Relaxed structures: CdPbO2

Hydrostatic pressure was applied to CdPbO2. The atoms and the lattice relaxed at each pressure.

CdPbO2 (P4mm), at 1.5 GPa, relaxed in rev-vdW-DF2 (VASP):
{"group": "P4mm", "cell": {"a": 4.251, "c": 3.75}, "sites": [["Cd", "1a", 0, 0, 0.2002], ["O", "2c", 0, 0.5, 0.0337], ["Pb", "1b", 0.5, 0.5, 0.7323]]}

CdPbO2 (P4mm), at 3 GPa, relaxed in rev-vdW-DF2 (VASP):
{"group": "P4mm", "cell": {"a": 4.238, "c": 3.641}, "sites": [["Cd", "1a", 0, 0, 0.2094], ["O", "2c", 0, 0.5, 0.0343], ["Pb", "1b", 0.5, 0.5, 0.7219]]}

CdPbO2 (P4mm), at 4.5 GPa, relaxed in rev-vdW-DF2 (VASP):
{"group": "P4mm", "cell": {"a": 4.225, "c": 3.559}, "sites": [["Cd", "1a", 0, 0, 0.2174], ["O", "2c", 0, 0.5, 0.0345], ["Pb", "1b", 0.5, 0.5, 0.7135]]}

CdPbO2 (P4mm), at 6 GPa, relaxed in rev-vdW-DF2 (VASP):
{"group": "P4mm", "cell": {"a": 4.212, "c": 3.494}, "sites": [["Cd", "1a", 0, 0, 0.2251], ["O", "2c", 0, 0.5, 0.0343], ["Pb", "1b", 0.5, 0.5, 0.7063]]}
